Relaxed structures from a DFT study of P on O's site in PbTiO3 (P4mm)

They can include metastable forms and reference structures, such as a clean host or a free molecule. Learned potentials proposed many of the starting structures, and made any amorphous part.

A periodic cell (O35PPb12Ti12, charge +5), relaxed in r2SCAN:
60
Lattice="7.6846 -3.8423 4.4826 3.8423 7.6846 -4.4826 -3.8423 7.6846 4.4826" pbc="T T T"
O 3.884 5.928 -2.784
Ti 5.666 5.595 -2.368
O 1.936 1.925 -0.57
O 1.951 5.732 -0.579
O 5.696 5.716 -0.612
O 1.958 9.579 -0.578
Pb 3.844 3.921 0.012
Pb 3.845 11.427 -0.029
Pb 7.687 3.878 0.06
Pb 0.011 7.698 0.066
Pb 3.841 7.661 0.059
Pb 7.674 7.637 0.296
O 0.034 1.739 1.693
O 5.715 3.844 1.738
O 9.517 3.814 1.671
O 1.9 3.853 1.746
O 3.836 5.753 1.73
O 7.663 5.766 1.712
O 5.766 7.673 1.692
O 3.839 9.594 1.685
O 1.936 11.516 1.72
O 3.816 1.716 1.776
O 7.651 1.787 1.756
O -0.009 5.806 1.762
O 1.902 7.678 1.766
O 0.006 9.561 1.766
P 3.758 0.025 1.95
O 5.36 0.017 1.9
Ti 9.61 1.926 2.143
Ti 1.817 2.081 2.133
Ti 9.606 5.7 2.148
Ti 5.724 9.589 2.127
Ti 5.857 2.042 2.182
Ti 1.96 5.785 2.195
Ti 5.728 5.765 2.185
Ti 1.964 9.586 2.161
Pb -0.07 7.718 3.613
O 5.758 -2.023 3.872
O 1.832 1.958 3.884
O 5.803 1.984 3.944
O -1.918 5.809 3.919
O 5.765 5.81 3.95
O 1.913 9.559 3.925
O 5.761 9.603 3.892
O 1.892 5.825 3.959
Pb 7.538 11.513 4.421
Pb 7.631 0.068 4.531
Pb 7.639 7.632 4.501
Pb 3.905 7.713 4.468
Pb 3.899 3.801 4.564
O 5.854 7.723 6.144
O 5.787 -0.037 6.194
O 3.825 1.899 6.155
O 1.874 3.841 6.157
O 3.803 5.908 6.209
O -0.046 6.026 6.237
O 5.729 3.873 6.253
Ti 5.736 1.895 6.633
Ti 1.989 5.649 6.592
Ti 5.735 5.841 6.624

A periodic cell (O35PPb12Ti12, charge +4, atomic moments summing to 0.7 μB), relaxed in r2SCAN:
60
Lattice="7.6846 -3.8423 4.4826 3.8423 7.6846 -4.4826 -3.8423 7.6846 4.4826" pbc="T T T"
O 3.921 5.93 -2.744
Ti 5.691 5.588 -2.254
O 1.97 1.919 -0.669
O 1.968 5.691 -0.569
O 1.986 9.611 -0.583
O 5.705 5.649 -0.502
Pb 0.01 7.715 0.019
Pb 3.833 11.533 0.005
Pb 3.848 3.834 0.055
Pb 7.678 3.829 0.125
Pb 0.002 3.873 0.052
Pb 3.834 7.673 0.067
Pb 7.666 7.625 0.28
O 0.009 5.797 1.641
O 1.942 7.689 1.647
O 0.014 9.61 1.631
O 0.084 1.694 1.729
O 9.529 3.794 1.696
O 3.832 5.732 1.716
O 5.735 7.676 1.727
O 3.841 9.626 1.683
O 1.932 11.531 1.715
P 3.681 0.003 1.779
O 3.792 1.781 1.815
O 7.622 1.776 1.798
O 1.885 3.838 1.764
O 5.706 3.816 1.795
O 7.668 5.737 1.77
O 5.306 0.006 1.957
Ti 9.622 5.707 2.144
Ti 1.951 5.797 2.128
Ti 1.957 9.591 2.103
Ti 5.73 9.602 2.115
Ti 9.621 1.913 2.158
Ti 1.842 2.076 2.238
Ti 5.723 5.771 2.185
Ti 5.81 2.009 2.261
Pb -0.09 7.712 3.606
O -1.865 5.832 3.811
O 1.864 5.865 3.886
O 1.876 9.549 3.866
O 5.761 9.634 3.886
O 5.8 -2.05 3.971
O 1.846 2 3.988
O 5.776 1.959 4.021
O 5.723 5.841 3.953
Pb 3.867 7.731 4.47
Pb 7.663 7.657 4.482
Pb 7.591 11.483 4.453
Pb 3.844 3.845 4.571
O 5.717 3.892 6.144
O 5.851 7.742 6.098
O 5.829 -0.053 6.187
O 3.824 1.911 6.16
O 1.892 3.876 6.189
O 3.773 5.948 6.21
O -0.048 5.919 6.289
Ti 5.749 1.897 6.525
Ti 5.739 5.839 6.533
Ti 1.97 5.672 6.69

A periodic cell (O35PPb12Ti12, charge +7), relaxed in r2SCAN:
60
Lattice="7.6846 -3.8423 4.4826 3.8423 7.6846 -4.4826 -3.8423 7.6846 4.4826" pbc="T T T"
O 3.869 5.96 -2.813
Ti 5.575 5.564 -2.323
O 1.95 5.771 -0.629
O 5.603 5.822 -0.576
O 1.926 9.595 -0.627
O 1.962 1.949 -0.527
Pb 7.773 3.991 -0.105
Pb 3.708 4.018 0.003
Pb 3.758 11.339 -0.012
Pb 0.007 11.411 0.015
Pb 0.069 7.681 0.102
Pb 3.779 7.665 0.086
Pb 7.632 7.686 0.439
O -0.03 1.839 1.621
O 7.736 1.875 1.643
O 9.527 3.858 1.579
O 7.651 5.791 1.565
O 5.646 3.884 1.658
O 5.788 7.686 1.652
O 3.495 -1.266 1.827
O 3.529 1.306 1.848
O 2.002 3.886 1.846
O 0.009 5.695 1.802
O 3.791 5.837 1.836
O 3.792 9.537 1.805
O 0.04 9.597 1.807
O 1.959 11.484 1.831
O 5.584 -0.005 1.924
Ti 5.985 2.102 1.921
O 1.808 7.669 1.94
Ti 9.645 1.958 2.089
Ti 1.716 2.135 2.125
Ti 5.691 5.744 2.138
Ti 9.598 5.692 2.098
Ti 5.693 9.614 2.111
Ti -1.86 9.677 2.182
P 4.125 0.006 2.414
Ti 1.923 5.791 2.369
Ti 1.931 9.565 2.359
O 5.725 -2.081 3.644
O 5.808 2.003 3.717
Pb -0.112 7.704 3.84
O 1.718 1.85 3.866
O 5.839 5.783 3.9
O 5.8 9.63 3.872
O -1.908 5.728 3.951
O 1.825 9.528 4.141
O 1.819 5.834 4.156
Pb 7.558 0.137 4.432
Pb 4.069 3.69 4.438
Pb 4.069 7.69 4.418
O 5.715 -0.03 6.056
O 3.845 1.885 6.068
O 1.851 3.781 6.072
O 3.923 5.783 6.148
O 5.846 7.718 6.148
O 5.804 3.821 6.267
Ti 2.151 5.58 6.339
Ti 5.79 1.9 6.676
Pb 3.696 3.872 8.817

A periodic cell (O35PPb12Ti12, charge +6, atomic moments summing to 0.8 μB), relaxed in r2SCAN:
60
Lattice="7.6846 -3.8423 4.4826 3.8423 7.6846 -4.4826 -3.8423 7.6846 4.4826" pbc="T T T"
O 3.872 5.94 -2.857
Ti 5.619 5.583 -2.447
O 1.978 5.797 -0.651
O 5.663 5.844 -0.692
O 1.947 1.939 -0.561
O 1.956 9.545 -0.563
Pb 7.741 4.032 -0.074
Pb 3.757 4.05 -0.042
Pb 3.835 11.317 -0.032
Pb -0.005 11.399 0.037
Pb 0.064 7.649 0.113
Pb 3.824 7.65 0.101
Pb 7.614 7.682 0.465
O -0.011 1.816 1.639
O 9.553 3.872 1.577
O 3.526 1.279 1.698
O 7.731 1.908 1.659
O 5.615 3.874 1.652
O 7.638 5.724 1.738
O 5.619 0.016 1.752
O 1.986 3.877 1.767
O 0.011 5.717 1.801
O 3.799 5.795 1.786
O 0.04 9.597 1.773
O 3.811 9.571 1.762
O 1.962 11.493 1.765
Ti 5.971 2.095 1.921
O 1.849 7.669 1.896
O 5.711 7.676 1.853
Ti 9.65 1.979 2.064
Ti 1.751 2.123 2.08
Ti 5.704 5.737 2.223
Ti 9.588 5.701 2.161
Ti 5.715 9.604 2.192
P 4.16 -0.01 2.321
Ti -1.915 5.739 2.27
Ti 1.938 5.777 2.322
Ti 1.963 9.576 2.285
O 5.706 -2.005 3.641
O 5.767 1.955 3.705
O 1.788 1.879 3.832
Pb -0.071 7.737 3.786
O 5.779 5.728 3.99
O -1.901 5.784 4.032
O 5.734 9.667 3.951
O 1.873 5.781 4.101
O 1.878 9.576 4.064
Pb 4.032 7.701 4.428
Pb 7.531 0.138 4.478
Pb 4.046 3.666 4.489
O 1.822 3.793 6.105
O 5.83 7.718 6.135
O 5.763 -0.028 6.208
O 3.902 5.766 6.156
O -0.257 6.37 6.165
O 3.838 1.951 6.256
O 5.816 3.815 6.27
Ti 2.116 5.595 6.338
Ti 5.808 5.827 6.634
Pb 3.673 3.915 8.82

A periodic cell (O35PPb12Ti12, charge +7), relaxed in r2SCAN:
60
Lattice="7.6846 -3.8423 4.4826 3.8423 7.6846 -4.4826 -3.8423 7.6846 4.4826" pbc="T T T"
O 3.873 5.759 -2.743
Ti 5.92 5.73 -2.57
O 5.998 5.748 -0.807
Pb 4.074 4.107 -0.616
O 1.844 9.499 -0.631
O 2.078 1.774 -0.461
O 1.908 5.928 -0.52
Pb 3.962 7.834 -0.095
Pb 7.682 3.862 -0.042
Pb 7.666 7.693 0.049
Pb 3.852 11.404 0.047
Pb 0.027 11.473 0.066
O 2.305 3.699 1.124
O 3.972 5.883 1.197
Ti 1.674 1.701 1.405
O 2.168 -0.031 1.54
Ti 1.935 5.913 1.452
O 9.585 3.799 1.597
O 1.98 11.474 1.633
O -0.065 1.846 1.657
O 0.109 5.575 1.725
O 1.906 7.686 1.731
O 5.818 7.753 1.736
O 3.881 9.55 1.746
O -0.014 9.659 1.725
O 5.574 0.049 1.821
O 7.471 5.506 1.767
O 7.593 2.043 1.855
Ti 9.595 1.968 2.128
O 4.626 3.513 2.149
Ti 9.441 5.689 2.094
Ti 5.66 5.967 2.146
Ti 5.834 1.824 2.241
Ti -1.88 5.632 2.236
Ti -1.866 9.621 2.237
Ti 1.966 9.61 2.173
Ti 5.724 9.592 2.368
P 3.105 3.662 2.461
O 2.603 2.32 3.067
O 2.588 4.934 3.165
O 5.602 5.859 3.93
O 1.839 9.686 3.938
O 5.531 -1.887 4.029
O 5.788 1.802 4.018
O -1.757 5.628 4.001
O 5.662 9.51 4.149
Pb 0.09 7.485 4.238
Pb 7.432 0.046 4.446
Pb 7.511 11.266 4.426
Pb 7.542 4.033 4.473
Pb 3.908 7.625 4.668
Pb 4.01 3.786 5.103
O 0.158 5.652 5.922
O 5.682 -0.089 6.188
O 5.91 3.806 6.397
O 3.825 5.79 6.385
O 5.705 7.708 6.357
O 3.871 1.886 6.532
O 1.946 3.795 6.466
Ti 1.887 5.74 6.757

A periodic cell (O35PPb12Ti12, charge +4, atomic moments summing to 0.7 μB), relaxed in r2SCAN:
60
Lattice="7.6846 -3.8423 4.4826 3.8423 7.6846 -4.4826 -3.8423 7.6846 4.4826" pbc="T T T"
O 3.82 5.737 -2.708
Ti 5.715 5.755 -2.256
O 1.922 5.834 -0.554
O 1.847 9.637 -0.626
O 5.717 5.753 -0.475
O 1.864 1.844 -0.361
Pb 3.514 11.577 0.007
Pb 11.414 3.685 0.089
Pb 7.682 3.777 0.093
Pb 3.863 3.95 0.052
Pb 0.084 7.706 0.08
Pb 3.68 7.658 0.079
Pb -0.062 11.466 0.16
O 7.7 5.764 1.512
Ti 1.894 1.905 1.554
O 5.704 -0.067 1.725
O -0.03 1.909 1.722
O 3.776 1.887 1.743
O 7.632 1.87 1.738
O 1.877 3.812 1.697
O 5.712 3.841 1.712
O 9.556 3.831 1.701
O -0.04 5.736 1.675
O 3.808 5.747 1.703
O 1.853 7.676 1.728
O 5.695 7.671 1.695
O 1.891 -0.035 1.765
O -0.101 9.565 1.81
O 1.854 11.485 1.764
Ti 5.862 5.81 1.928
O 3.698 9.548 1.935
Ti 5.703 1.93 2.104
Ti 9.612 5.761 2.089
Ti 9.572 1.908 2.151
Ti 1.908 5.734 2.166
Ti 1.783 9.587 2.304
Ti 5.429 9.341 2.411
O 5.946 5.85 3.745
O 5.734 -2.026 3.777
O -1.975 5.673 3.764
O 5.695 1.951 3.885
O 1.896 5.703 3.939
Pb 4.376 4.32 4.105
O 1.802 9.55 4.064
O 5.761 9.54 4.161
Pb 4.002 -0.172 4.313
Pb 7.613 0.11 4.503
Pb 0.024 7.532 4.545
Pb 3.784 7.699 4.693
P 2.6 2.617 4.98
O 5.679 0.009 6.022
O 3.667 1.95 5.964
O 1.933 3.63 6.042
O 5.704 3.858 6.135
O -0.042 5.649 6.146
O 3.843 5.697 6.129
O 5.702 7.61 6.334
Ti 5.766 1.939 6.482
Ti 1.922 5.723 6.503
Ti 5.721 5.735 6.758

A periodic cell (O68PPb23Ti23, charge -1), relaxed in r2SCAN:
115
Lattice="-11.5269 3.8423 0 0 -11.5269 4.4826 -3.8423 7.6846 8.9651" pbc="T T T"
O -9.602 3.82 1.478
O -3.837 -1.921 1.645
O -5.754 0.012 1.647
O -9.602 0.022 1.653
O -1.918 0.002 1.651
O -11.529 1.929 1.661
O -7.672 1.929 1.652
O -3.831 1.93 1.662
Ti -9.609 -1.896 2.095
Ti -5.754 -1.91 2.077
Ti -1.92 -1.919 2.096
Ti -5.75 1.928 2.106
Ti -1.902 1.934 2.064
Ti -9.601 1.952 2.067
O -5.719 -5.772 3.837
O -5.746 -1.894 3.84
O -1.824 1.922 3.829
O -9.601 2.021 3.833
O -9.609 -5.757 3.886
O -1.944 -5.737 3.86
O -9.603 -1.863 3.851
O -1.943 -1.939 3.856
O -5.738 1.899 3.865
P -9.612 5.754 3.962
Pb -7.629 -7.729 4.482
Pb -11.581 -3.766 4.483
Pb -7.626 -3.771 4.475
Pb -3.83 -3.821 4.548
Pb -3.844 -7.67 4.557
Pb -11.526 0.037 4.582
Pb -7.681 0.031 4.577
Pb -3.825 0.009 4.575
Pb -11.535 3.839 4.566
Pb -7.693 3.833 4.564
Pb -3.848 3.833 4.6
O -9.604 -3.796 5.948
O -11.559 -5.745 5.958
O -7.649 -5.747 5.953
O -5.763 -7.68 6.137
O -1.921 -7.66 6.135
O -3.855 -5.75 6.138
O -5.769 -3.826 6.125
O -1.937 -3.834 6.137
O -11.542 -1.905 6.127
O -7.671 -1.907 6.124
O -3.839 -1.927 6.141
O -9.606 -0.005 6.138
O -5.744 -0.001 6.133
O -3.841 1.909 6.145
Ti -9.607 -5.753 6.196
O -11.53 1.883 6.224
O -7.683 1.879 6.222
O -13.479 3.838 6.225
O -5.727 3.834 6.207
O -13.489 7.673 6.192
O -9.606 3.803 6.326
O -11.561 5.757 6.324
O -7.661 5.756 6.317
O -9.609 7.705 6.312
Ti -9.606 -1.931 6.546
Ti -5.785 -5.753 6.552
Ti -1.939 -5.743 6.598
Ti -5.749 -1.911 6.596
Ti -1.922 -1.917 6.641
Ti -5.761 1.917 6.628
Ti -9.608 1.915 6.679
Ti -13.45 5.759 6.675
Ti -9.615 5.754 6.678
Ti -5.776 5.755 6.655
O -5.864 -5.76 8.316
O -9.611 -2.016 8.309
O -13.479 -1.891 8.356
O -5.741 -1.9 8.354
O -13.47 1.895 8.4
O -9.613 1.87 8.441
O -5.742 1.895 8.386
O -5.733 5.749 8.419
O -13.491 5.769 8.439
O -13.47 9.573 8.359
O -9.608 5.76 8.465
Pb -11.531 -3.854 9.032
Pb -7.689 -3.859 9.034
Pb -3.841 3.841 9.043
Pb -7.695 3.852 9.031
Pb -3.898 7.643 8.969
Pb -11.517 7.679 9.038
Pb -7.697 7.687 9.034
Pb -3.86 -3.854 9.074
Pb -11.537 -0.021 9.073
Pb -7.685 -0.022 9.055
Pb -3.848 -0.011 9.065
Pb -11.529 3.847 9.059
O -3.85 -5.762 10.619
O -3.847 -1.91 10.65
O -13.471 0.002 10.643
O -9.606 -0.01 10.621
O -5.762 0.004 10.635
O -11.536 1.91 10.637
O -7.68 1.917 10.597
O -3.848 1.928 10.642
O -13.443 3.844 10.649
O -9.609 3.839 10.625
O -5.771 3.843 10.615
O -11.528 5.773 10.626
O -5.738 -3.846 10.698
O -11.531 -1.893 10.691
O -7.691 -1.894 10.666
Ti -9.596 1.911 11.045
Ti -13.454 -1.938 11.087
Ti -9.603 -1.937 11.13
Ti -5.783 -1.925 11.094
Ti -13.456 1.923 11.085
Ti -5.77 1.933 11.064
O -5.805 -1.904 12.849
O -9.586 -1.892 12.895

A periodic cell (O68PPb23Ti23, charge +1, atomic moments summing to 1.3 μB), relaxed in r2SCAN:
115
Lattice="-11.5269 3.8423 0 0 -11.5269 4.4826 -3.8423 7.6846 8.9651" pbc="T T T"
O -9.606 3.835 1.502
O -1.915 0.001 1.649
O -7.674 1.935 1.648
O -3.832 -1.916 1.679
O -9.608 0.019 1.666
O -5.76 0.016 1.678
O -11.531 1.933 1.656
O -3.835 1.932 1.689
Ti -9.609 -1.897 2.106
Ti -5.751 -1.908 2.094
Ti -1.915 -1.91 2.122
Ti -5.756 1.933 2.125
Ti -1.898 1.929 2.079
Ti -9.603 1.955 2.078
O -1.834 1.92 3.84
O -9.602 2.009 3.84
O -9.608 -5.762 3.898
O -5.72 -5.769 3.858
O -1.937 -5.744 3.873
O -9.606 -1.874 3.863
O -5.752 -1.901 3.862
O -1.898 -1.883 3.888
O -5.787 1.95 3.89
P -9.614 5.751 3.888
Pb -7.585 -7.772 4.474
Pb -11.62 -3.732 4.471
Pb -7.581 -3.729 4.457
Pb -3.841 -7.672 4.569
Pb -3.823 -3.837 4.566
Pb -11.517 0.028 4.575
Pb -7.696 0.02 4.566
Pb -3.845 0.001 4.575
Pb -11.589 3.795 4.647
Pb -7.651 3.777 4.638
Pb -3.849 3.83 4.572
O -7.664 -5.752 5.981
O -11.543 -5.748 5.984
Ti -9.599 -5.749 5.969
O -9.603 -3.812 5.975
O -5.764 -7.681 6.13
O -1.916 -7.666 6.131
O -5.765 -3.827 6.118
O -11.538 -1.909 6.122
O -7.675 -1.911 6.118
O -3.846 -5.75 6.161
O -1.923 -3.837 6.166
O -3.843 -1.915 6.164
O -9.608 0.004 6.15
O -5.757 -0.001 6.156
O -11.533 1.919 6.189
O -7.684 1.912 6.181
O -3.84 1.921 6.157
O -13.459 3.84 6.187
O -5.758 3.832 6.162
O -13.46 7.675 6.156
O -9.606 3.819 6.301
O -11.549 5.76 6.3
O -7.675 5.756 6.282
Ti -5.782 -5.755 6.561
Ti -1.925 -5.759 6.61
Ti -9.607 -1.936 6.555
Ti -5.764 -1.921 6.607
Ti -1.938 -1.933 6.646
Ti -5.749 1.903 6.629
Ti -5.78 5.748 6.636
Ti -9.61 1.915 6.667
Ti -13.452 5.76 6.666
Ti -9.611 5.754 6.698
O -5.844 -5.761 8.321
O -9.609 -2.003 8.314
O -5.789 -1.956 8.369
O -13.427 -1.948 8.374
O -13.464 1.901 8.403
O -9.612 1.875 8.425
O -5.752 1.904 8.385
O -5.741 5.75 8.397
O -13.49 5.764 8.425
O -13.466 9.579 8.355
O -9.604 5.762 8.476
Pb -3.938 7.601 8.964
Pb -3.85 -3.857 9.058
Pb -11.581 -3.81 9.116
Pb -7.638 -3.81 9.105
Pb -11.519 -0.009 9.06
Pb -7.69 -0.004 9.051
Pb -3.846 -0.001 9.069
Pb -11.521 3.849 9.069
Pb -3.841 3.837 9.06
Pb -7.689 3.856 9.058
Pb -11.524 7.674 9.059
Pb -7.705 7.694 9.058
O -3.853 -5.772 10.625
O -5.76 -3.851 10.645
O -7.685 -1.928 10.626
O -3.84 -1.931 10.643
O -13.459 -0.001 10.64
O -9.605 -0.018 10.633
O -5.765 -0.002 10.642
O -11.537 1.907 10.645
O -7.681 1.913 10.613
O -3.85 1.917 10.646
O -13.452 3.834 10.649
O -9.608 3.838 10.646
O -5.766 3.85 10.647
O -11.529 5.766 10.644
O -11.53 -1.923 10.651
O -9.605 -3.837 10.76
Ti -13.466 -1.922 11.087
Ti -9.598 -1.938 11.111
Ti -5.762 -1.913 11.09
Ti -13.447 1.922 11.074
Ti -9.594 1.913 11.067
Ti -5.774 1.938 11.074
O -5.796 -1.915 12.841
O -9.587 -1.901 12.874

A periodic cell (O68PPb23Ti23, charge +3), relaxed in r2SCAN:
115
Lattice="-11.5269 3.8423 0 0 -11.5269 4.4826 -3.8423 7.6846 8.9651" pbc="T T T"
O -1.974 0.007 1.643
O -11.558 1.942 1.643
O -9.653 3.864 1.55
O -3.863 -1.921 1.696
O -9.621 0.015 1.685
O -5.785 0.022 1.715
O -7.705 1.957 1.652
O -3.911 1.962 1.676
Ti -9.609 -1.903 2.14
Ti -5.773 -1.909 2.128
Ti -1.948 -1.906 2.132
Ti -5.811 1.942 2.147
Ti -2.03 1.937 2.105
Ti -9.631 1.953 2.091
O -5.814 -5.755 3.925
O -9.492 -5.745 3.927
O -1.921 -5.745 3.88
O -9.596 -1.904 3.903
O -5.793 -1.939 3.902
O -1.913 -1.884 3.896
O -1.957 1.917 3.863
O -9.598 1.98 3.85
O -5.82 1.959 3.914
Pb -11.712 -3.622 4.444
Pb -7.623 -7.827 4.462
Pb -7.609 -3.685 4.469
Pb -3.875 -7.665 4.556
Pb -3.814 -3.813 4.576
Pb -7.706 0.005 4.588
Pb -3.846 0 4.593
Pb -11.517 0.056 4.584
Pb -11.576 3.816 4.593
Pb -3.828 3.828 4.6
Pb -7.599 3.652 4.716
Ti -9.914 -5.765 5.835
O -1.954 -7.648 6.147
O -11.678 -5.748 6.05
O -9.626 -3.849 6.067
O -11.533 -1.915 6.141
O -7.681 -1.92 6.138
O -13.441 3.842 6.148
O -13.422 7.672 6.145
O -5.804 -7.639 6.165
O -3.802 -5.729 6.189
O -5.798 -3.864 6.167
O -1.901 -3.825 6.189
O -3.849 -1.931 6.179
O -9.62 0.014 6.173
O -5.759 -0.01 6.199
O -7.676 1.898 6.215
O -3.832 1.917 6.205
O -11.531 1.963 6.16
O -5.774 3.812 6.188
O -9.567 3.86 6.166
O -11.486 5.758 6.158
O -7.675 5.762 6.259
O -7.731 -5.762 6.489
Ti -9.603 -1.944 6.585
Ti -5.766 -1.929 6.628
Ti -1.936 -1.922 6.647
Ti -9.63 1.921 6.646
Ti -5.793 5.743 6.613
Ti -13.426 5.753 6.626
Ti -5.625 -5.75 6.659
Ti -1.889 -5.746 6.657
Ti -5.721 1.875 6.681
Ti -9.585 5.76 6.705
P -8.644 -5.763 7.787
O -9.578 -1.962 8.345
O -5.669 -5.753 8.414
O -5.785 -1.95 8.393
O -13.411 -1.945 8.419
O -13.452 1.926 8.406
O -9.63 1.915 8.398
O -5.747 1.894 8.437
O -13.435 5.757 8.382
O -5.761 5.764 8.385
O -13.43 9.596 8.366
O -9.624 5.766 8.464
Pb -4.043 7.487 8.914
Pb -11.559 -3.825 9.074
Pb -3.829 -3.841 9.1
Pb -11.515 0.009 9.062
Pb -7.709 0.038 9.072
Pb -3.835 0 9.09
Pb -11.533 3.844 9.077
Pb -7.712 3.848 9.081
Pb -3.84 3.81 9.068
Pb -11.558 7.662 9.073
Pb -7.749 7.69 9.066
Pb -7.575 -3.661 9.184
O -9.565 -3.864 10.637
O -11.522 -1.951 10.622
O -11.537 1.921 10.642
O -3.845 -5.767 10.689
O -5.765 -3.822 10.684
O -7.681 -1.891 10.674
O -3.826 -1.923 10.711
O -13.429 0.007 10.673
O -9.627 -0.008 10.665
O -5.757 0.013 10.676
O -7.706 1.92 10.664
O -3.846 1.922 10.663
O -13.447 3.835 10.67
O -9.624 3.842 10.679
O -5.78 3.857 10.652
O -11.541 5.764 10.673
Ti -13.458 -1.925 11.089
Ti -9.627 -1.927 11.088
Ti -5.741 -1.868 11.149
Ti -13.43 1.929 11.089
Ti -9.625 1.929 11.129
Ti -5.786 1.955 11.071
O -9.666 -1.898 12.854
O -5.826 -1.873 12.895

A periodic cell (O68PPb23Ti23, atomic moments summing to 0.6 μB), relaxed in r2SCAN:
115
Lattice="-11.5269 3.8423 0 0 -11.5269 4.4826 -3.8423 7.6846 8.9651" pbc="T T T"
O -9.601 3.839 1.525
O -1.918 -0.001 1.639
O -7.675 1.93 1.646
O -3.836 -1.919 1.655
O -9.605 0.018 1.659
O -5.758 0.013 1.658
O -11.529 1.931 1.657
O -3.833 1.928 1.664
Ti -9.61 -1.902 2.1
Ti -5.754 -1.91 2.082
Ti -1.92 -1.916 2.105
Ti -9.603 1.947 2.079
Ti -5.753 1.929 2.11
Ti -1.898 1.931 2.051
O -5.713 -5.77 3.835
O -5.746 -1.898 3.847
O -1.814 1.92 3.818
O -9.598 1.991 3.839
O -9.607 -5.756 3.895
O -1.944 -5.743 3.859
O -9.605 -1.878 3.857
O -1.928 -1.912 3.868
O -5.76 1.925 3.872
P -9.613 5.758 3.916
Pb -7.6 -7.755 4.469
Pb -3.844 -7.674 4.55
Pb -11.608 -3.747 4.468
Pb -7.602 -3.749 4.466
Pb -3.826 -3.829 4.553
Pb -11.524 0.033 4.572
Pb -7.689 0.024 4.572
Pb -3.841 0.004 4.57
Pb -11.583 3.842 4.596
Pb -7.65 3.826 4.595
Pb -3.85 3.836 4.575
O -11.566 -5.747 5.92
O -7.644 -5.75 5.917
O -9.607 -3.815 5.994
O -5.763 -7.686 6.119
O -1.923 -7.663 6.12
Ti -9.607 -5.754 6.074
O -3.853 -5.752 6.136
O -5.764 -3.824 6.114
O -1.931 -3.835 6.143
O -11.54 -1.909 6.12
O -7.675 -1.911 6.124
O -3.841 -1.918 6.141
O -9.608 0 6.136
O -5.751 0.001 6.139
O -3.842 1.919 6.142
O -11.534 1.902 6.197
O -7.682 1.898 6.194
O -13.471 3.841 6.191
O -5.744 3.836 6.17
O -13.475 7.675 6.163
O -9.605 3.82 6.285
O -11.564 5.758 6.308
O -7.659 5.76 6.301
Ti -5.789 -5.756 6.532
Ti -1.934 -5.75 6.592
Ti -9.608 -1.929 6.556
Ti -5.755 -1.913 6.593
Ti -1.929 -1.925 6.633
Ti -5.757 1.912 6.62
Ti -5.768 5.754 6.642
Ti -9.611 1.919 6.651
Ti -13.461 5.76 6.668
Ti -9.614 5.755 6.676
O -5.872 -5.761 8.3
O -9.614 -1.988 8.314
O -13.457 -1.92 8.353
O -5.756 -1.927 8.354
O -13.466 1.905 8.391
O -9.614 1.885 8.412
O -5.75 1.908 8.377
O -13.495 5.765 8.428
O -5.732 5.751 8.404
O -13.463 9.579 8.351
O -9.608 5.761 8.458
Pb -7.69 -0.015 9.04
Pb -7.694 3.852 9.038
Pb -3.921 7.62 8.958
Pb -11.52 7.675 9.044
Pb -7.707 7.688 9.038
Pb -7.642 -3.857 9.058
Pb -3.845 -3.852 9.056
Pb -11.581 -3.85 9.065
Pb -11.53 -0.015 9.055
Pb -3.848 -0.005 9.059
Pb -11.527 3.846 9.057
Pb -3.842 3.838 9.052
O -3.85 -5.767 10.614
O -7.689 -1.911 10.634
O -3.843 -1.92 10.639
O -13.464 0.003 10.637
O -9.606 -0.013 10.614
O -5.765 0.001 10.628
O -11.537 1.912 10.637
O -7.68 1.917 10.595
O -3.849 1.923 10.639
O -13.449 3.837 10.646
O -9.609 3.839 10.63
O -5.769 3.846 10.627
O -11.53 5.769 10.632
O -9.609 -3.837 10.747
O -5.747 -3.849 10.655
O -11.533 -1.908 10.66
Ti -9.594 1.912 11.045
Ti -13.457 -1.927 11.08
Ti -9.6 -1.939 11.097
Ti -5.776 -1.919 11.077
Ti -13.452 1.921 11.085
Ti -5.771 1.933 11.062
O -5.811 -1.916 12.829
O -9.588 -1.906 12.863
